Relaxed structures: CsPbBr3

In CsPbBr3 at 0.5 GPa, every Pb atom was replaced by Ge, Sn or Hg. Each began in the structure of CsPbBr3, and the atoms and the lattice relaxed at 0.5 GPa within its symmetry.

CsPbBr3 (Pm-3m), at 0.5 GPa, relaxed in PBE+D3 (CP2K):
{"group": "Pm-3m", "cell": {"a": 5.906}, "sites": [["Br", "3c", 0, 0.5, 0.5], ["Cs", "1a", 0, 0, 0], ["Pb", "1b", 0.5, 0.5, 0.5]]}

CsGeBr3 (Pm-3m), at 0.5 GPa, relaxed in PBE (VASP):
{"group": "Pm-3m", "cell": {"a": 5.571}, "sites": [["Br", "3c", 0, 0.5, 0.5], ["Cs", "1a", 0, 0, 0], ["Ge", "1b", 0.5, 0.5, 0.5]]}

CsGeBr3 (Pm-3m), at 0.5 GPa, relaxed in PBE+D3 (CP2K):
{"group": "Pm-3m", "cell": {"a": 5.548}, "sites": [["Br", "3c", 0, 0.5, 0.5], ["Cs", "1a", 0, 0, 0], ["Ge", "1b", 0.5, 0.5, 0.5]]}

CsSnBr3 (Pm-3m), at 0.5 GPa, relaxed in PBE (VASP):
{"group": "Pm-3m", "cell": {"a": 5.849}, "sites": [["Br", "3c", 0, 0.5, 0.5], ["Cs", "1a", 0, 0, 0], ["Sn", "1b", 0.5, 0.5, 0.5]]}

CsSnBr3 (Pm-3m), at 0.5 GPa, relaxed in PBE+D3 (CP2K):
{"group": "Pm-3m", "cell": {"a": 5.814}, "sites": [["Br", "3c", 0, 0.5, 0.5], ["Cs", "1a", 0, 0, 0], ["Sn", "1b", 0.5, 0.5, 0.5]]}

CsHgBr3 (Pm-3m), at 0.5 GPa, relaxed in PBE (VASP):
{"group": "Pm-3m", "cell": {"a": 5.644}, "sites": [["Br", "3c", 0, 0.5, 0.5], ["Cs", "1a", 0, 0, 0], ["Hg", "1b", 0.5, 0.5, 0.5]]}

CsHgBr3 (Pm-3m), at 0.5 GPa, relaxed in PBE+D3 (CP2K):
{"group": "Pm-3m", "cell": {"a": 5.607}, "sites": [["Br", "3c", 0, 0.5, 0.5], ["Cs", "1a", 0, 0, 0], ["Hg", "1b", 0.5, 0.5, 0.5]]}
